Relaxed structures: AuBiSe2

In AuBiSe2, every Se atom was replaced by S or Te. Each began in the structure of AuBiSe2, and the atoms and the lattice relaxed within its symmetry.

AuBiSe2 (P3m1), unstable to distortion according to a learned potential, relaxed in revPBE+D3(BJ) (CP2K):
{"group": "P3m1", "cell": {"a": 4.237, "c": 7.068}, "sites": [["Au", "1a", 0, 0, 0.3761], ["Bi", "1c", "2/3", "1/3", 0.0591], ["Se", "1a", 0, 0, 0.8426], ["Se", "1c", "2/3", "1/3", 0.4762]]}

AuBiS2 (P3m1), unstable to distortion according to a learned potential, relaxed in revPBE+D3(BJ) (CP2K):
{"group": "P3m1", "cell": {"a": 4.145, "c": 6.792}, "sites": [["Au", "1a", 0, 0, 0.4153], ["Bi", "1c", "2/3", "1/3", 0.0436], ["S", "1a", 0, 0, 0.8397], ["S", "1c", "2/3", "1/3", 0.4555]]}

AuBiS2 (P3m1), held on the lattice of AuBiSe2, relaxed in revPBE+D3(BJ) (CP2K):
{"group": "P3m1", "cell": {"a": 4.237, "c": 7.067}, "sites": [["Au", "1a", 0, 0, 0.4455], ["Bi", "1c", "2/3", "1/3", 0.0366], ["S", "1a", 0, 0, 0.8457], ["S", "1c", "2/3", "1/3", 0.4262]]}
